La2Co2BC3 (P1)

This crystal was modelled from LaCoC2 (Cc) by replacing 25% of the C by B in an ordered pattern.

We optimised the atoms and lattice with plane-wave r2SCAN in our DFT code. We then ran the hybrid HSE06 (our DFT code) on the result. For comparison we relaxed it with PBEsol (our DFT code) and the machine-learned potential MACE-MPA-0.

Computing times, on virtual CPUs of a shared AMD EPYC server
Method | k-points | One run
r2SCAN (our DFT code) | 10×10×5 | 3.5 min on 1 CPU
r2SCAN (VASP) | 10×10×5 | not given
PBEsol (our DFT code) | 10×10×5 | 2.1 min on 1 CPU
HLE17 (VASP) | 10×10×5 | not given
HSE06 (our DFT code) | 10×10×5 | 2 min on 8 CPUs
MACE-MPA-0 | n/a | under 1 s on 1 CPU
One run is the wall time to compute the 8-atom cell from scratch, at fixed geometry with those k-points, plus any analysis of its bands, orbitals and charges, which differs between methods.

The properties listed below are for a state with no moment on Co. The formation energy's elemental references include diamond-cubic C. HSE06 tends to make a metal's bands too wide and its moments too large, so a GGA is often nearer to measurement. The density of states is a broadened average over interpolated bands, and can be 20% or more from the value at the Fermi level itself. A review of the runs doubts the density of states, as the average over energy may be far from the value at the Fermi level itself, and can even change the other way.

The crystal is triclinic (P1). Its primitive cell in extended XYZ format, in Å:
8
Lattice="2.7316 -2.7359 -0.0052 2.7847 2.7893 0.017 -1.5915 0.0146 7.2678" pbc="T T T"
B 3.36 1.045 1.678
C 2.508 -0.937 5.285
C 2.698 0.403 0.522
C 1.958 -0.367 4.161
Co 1.968 -0.347 2.25
Co 1.129 0.403 5.846
La 2.73 -2.313 0.013
La 1.994 2.386 3.729

Formation energy (eV/atom): r2SCAN gives −0.335, PBEsol gives −0.310, MACE-MPA-0 gives −0.351
Volume per atom (Å³): r2SCAN gives 13.85, PBEsol gives 13.46, MACE-MPA-0 gives 13.83
Bulk modulus (GPa): MACE-MPA-0 gives 155
Density of states within 0.4 eV of E_F (states/eV per atom): r2SCAN gives 0.48, HSE06 gives 0.30, PBEsol gives 0.52

It has no band gap in r2SCAN, and the states at the Fermi level are mainly Co d. It has none in HSE06 either.

At 0 K, MACE-MPA-0 finds no imaginary vibration in a supercell of 32 atoms. Its r2SCAN energy of mixing from LaCoC2 and LaCoB2 in the Cc structure is −3 meV/atom.